Relaxed structures: Ba3HfTi2O9

In Ba3HfTi2O9, every Ti atom was replaced by Zr, Nb or Sn. Each began in the structure of Ba3HfTi2O9, and the atoms and the lattice relaxed within its symmetry.

Ba3HfNb2O9 (P4/mmm), relaxed in PBEsol (VASP):
{"group": "P4/mmm", "cell": {"a": 4.091, "c": 12.318}, "sites": [["Ba", "1c", 0.5, 0.5, 0], ["Ba", "2h", 0.5, 0.5, 0.3316], ["Hf", "1b", 0, 0, 0.5], ["Nb", "2g", 0, 0, 0.1639], ["O", "1a", 0, 0, 0], ["O", "2e", 0, 0.5, 0.5], ["O", "2g", 0, 0, 0.3307], ["O", "4i", 0, 0.5, 0.1647]]}

Ba3HfZr2O9 (Amm2), held on the lattice of Ba3HfTi2O9, relaxed in r2SCAN (VASP):
{"group": "Amm2", "cell": {"a": 12.046, "b": 5.801, "c": 5.831}, "sites": [["Ba", "2a", 0, 0, 0.9942], ["Ba", "4c", 0.3341, 0, 0.9942], ["Hf", "2b", 0.5, 0, 0.4941], ["O", "2a", 0, 0, 0.4943], ["O", "4c", 0.3347, 0, 0.4942], ["O", "4e", 0.5, 0.25, 0.7442], ["O", "8f", 0.1671, 0.25, 0.7443], ["Zr", "4c", 0.1673, 0, 0.4942]]}

Ba3HfZr2O9 (Amm2), held on the lattice of Ba3HfTi2O9, relaxed in PBEsol (VASP):
{"group": "Amm2", "cell": {"a": 11.975, "b": 5.765, "c": 5.794}, "sites": [["Ba", "2a", 0, 0, 0.994], ["Ba", "4c", 0.3339, 0, 0.994], ["Hf", "2b", 0.5, 0, 0.4941], ["O", "2a", 0, 0, 0.4947], ["O", "4c", 0.3344, 0, 0.4946], ["O", "4e", 0.5, 0.25, 0.2442], ["O", "8f", 0.167, 0.25, 0.2442], ["Zr", "4c", 0.1672, 0, 0.4941]]}
